Relaxed structures: MgPb3S4

Biaxial strain was applied to MgPb3S4 in the (001) plane. Positive strain is tensile. Indices refer to the conventional cell of the ordered crystal (C2/m). The atoms and the rest of the lattice relaxed, so that the only stress is the imposed one.

MgPb3S4 (C2/m), relaxed in r2SCAN (VASP):
{"group": "C2/m", "cell": {"a": 13.587, "b": 4.078, "c": 7.204, "beta": 101.04}, "sites": [["Mg", "2a", 0, 0, 0], ["Pb", "2d", 0, 0.5, 0.5], ["Pb", "4i", 0.2467, 0.5, 0.2402], ["S", "4i", 0.111, 0.5, 0.8955], ["S", "4i", 0.1163, 0, 0.3396]]}

MgPb3S4 (C2/m), -1% biaxial strain in the (001) plane, relaxed in HSE06 (VASP):
{"group": "C2/m", "cell": {"a": 13.434, "b": 4.036, "c": 7.249, "beta": 101.22}, "sites": [["Mg", "2a", 0, 0, 0], ["Pb", "2d", 0, 0.5, 0.5], ["Pb", "4i", 0.2463, 0.5, 0.2388], ["S", "4i", 0.1109, 0.5, 0.8961], ["S", "4i", 0.1165, 0, 0.3401]]}

MgPb3S4 (C2/m), -1% biaxial strain in the (001) plane, relaxed in PBEsol (VASP):
{"group": "C2/m", "cell": {"a": 13.302, "b": 4.0, "c": 7.17, "beta": 101.22}, "sites": [["Mg", "2a", 0, 0, 0], ["Pb", "2d", 0, 0.5, 0.5], ["Pb", "4i", 0.2491, 0, 0.7569], ["S", "4i", 0.1104, 0.5, 0.8955], ["S", "4i", 0.1186, 0, 0.3443]]}

MgPb3S4 (C2/m), -1% biaxial strain in the (001) plane, relaxed in r2SCAN (VASP):
{"group": "C2/m", "cell": {"a": 13.451, "b": 4.037, "c": 7.263, "beta": 101.34}, "sites": [["Mg", "2a", 0, 0, 0], ["Pb", "2d", 0, 0.5, 0.5], ["Pb", "4i", 0.2478, 0.5, 0.2403], ["S", "4i", 0.1106, 0.5, 0.8966], ["S", "4i", 0.1168, 0, 0.3402]]}

MgPb3S4 (C2/m), +1% biaxial strain in the (001) plane, relaxed in HSE06 (VASP):
{"group": "C2/m", "cell": {"a": 13.706, "b": 4.118, "c": 7.141, "beta": 100.71}, "sites": [["Mg", "2a", 0, 0, 0], ["Pb", "2d", 0, 0.5, 0.5], ["Pb", "4i", 0.2437, 0.5, 0.2383], ["S", "4i", 0.1121, 0.5, 0.8939], ["S", "4i", 0.1151, 0, 0.338]]}

MgPb3S4 (C2/m), +1% biaxial strain in the (001) plane, relaxed in PBEsol (VASP):
{"group": "C2/m", "cell": {"a": 13.57, "b": 4.081, "c": 7.046, "beta": 100.5}, "sites": [["Mg", "2a", 0, 0, 0], ["Pb", "2d", 0, 0.5, 0.5], ["Pb", "4i", 0.2493, 0.5, 0.2431], ["S", "4i", 0.1113, 0.5, 0.8938], ["S", "4i", 0.1179, 0, 0.3435]]}

MgPb3S4 (C2/m), +1% biaxial strain in the (001) plane, relaxed in r2SCAN (VASP):
{"group": "C2/m", "cell": {"a": 13.723, "b": 4.118, "c": 7.151, "beta": 100.78}, "sites": [["Mg", "2a", 0, 0, 0], ["Pb", "2d", 0, 0.5, 0.5], ["Pb", "4i", 0.2454, 0.5, 0.2399], ["S", "4i", 0.1116, 0.5, 0.8944], ["S", "4i", 0.1156, 0, 0.3386]]}

MgPb3S4 (C2/m), +2% biaxial strain in the (001) plane, relaxed in HSE06 (VASP):
{"group": "C2/m", "cell": {"a": 13.841, "b": 4.159, "c": 7.094, "beta": 100.51}, "sites": [["Mg", "2a", 0, 0, 0], ["Pb", "2d", 0, 0.5, 0.5], ["Pb", "4i", 0.242, 0.5, 0.2379], ["S", "4i", 0.1129, 0.5, 0.8927], ["S", "4i", 0.114, 0, 0.3365]]}

MgPb3S4 (C2/m), +2% biaxial strain in the (001) plane, relaxed in PBEsol (VASP):
{"group": "C2/m", "cell": {"a": 13.705, "b": 4.122, "c": 6.989, "beta": 100.2}, "sites": [["Mg", "2a", 0, 0, 0], ["Pb", "2d", 0, 0.5, 0.5], ["Pb", "4i", 0.2484, 0.5, 0.2431], ["S", "4i", 0.112, 0.5, 0.8929], ["S", "4i", 0.1174, 0, 0.3426]]}

MgPb3S4 (C2/m), +2% biaxial strain in the (001) plane, relaxed in r2SCAN (VASP):
{"group": "C2/m", "cell": {"a": 13.859, "b": 4.159, "c": 7.101, "beta": 100.56}, "sites": [["Mg", "2a", 0, 0, 0], ["Pb", "2d", 0, 0.5, 0.5], ["Pb", "4i", 0.2438, 0.5, 0.2396], ["S", "4i", 0.1124, 0.5, 0.8933], ["S", "4i", 0.1147, 0, 0.3373]]}

MgPb3S4 (C2/m), +2% biaxial strain in the (001) plane, other dimensions held, relaxed in HSE06 (VASP):
{"group": "C2/m", "cell": {"a": 13.841, "b": 4.159, "c": 7.197, "beta": 101.16}, "sites": [["Mg", "2a", 0, 0, 0], ["Pb", "2d", 0, 0.5, 0.5], ["Pb", "4i", 0.2407, 0.5, 0.2363], ["S", "4i", 0.1126, 0.5, 0.8932], ["S", "4i", 0.1136, 0, 0.3356]]}

MgPb3S4 (C2/m), +2% biaxial strain in the (001) plane, other dimensions held, relaxed in PBEsol (VASP):
{"group": "C2/m", "cell": {"a": 13.704, "b": 4.122, "c": 7.111, "beta": 101.05}, "sites": [["Mg", "2a", 0, 0, 0], ["Pb", "2d", 0, 0.5, 0.5], ["Pb", "4i", 0.2471, 0.5, 0.2417], ["S", "4i", 0.112, 0.5, 0.893], ["S", "4i", 0.1169, 0, 0.3419]]}

MgPb3S4 (C2/m), +2% biaxial strain in the (001) plane, other dimensions held, relaxed in r2SCAN (VASP):
{"group": "C2/m", "cell": {"a": 13.859, "b": 4.159, "c": 7.21, "beta": 101.25}, "sites": [["Mg", "2a", 0, 0, 0], ["Pb", "2d", 0, 0.5, 0.5], ["Pb", "4i", 0.2427, 0.5, 0.2381], ["S", "4i", 0.1122, 0.5, 0.8938], ["S", "4i", 0.1143, 0, 0.3365]]}
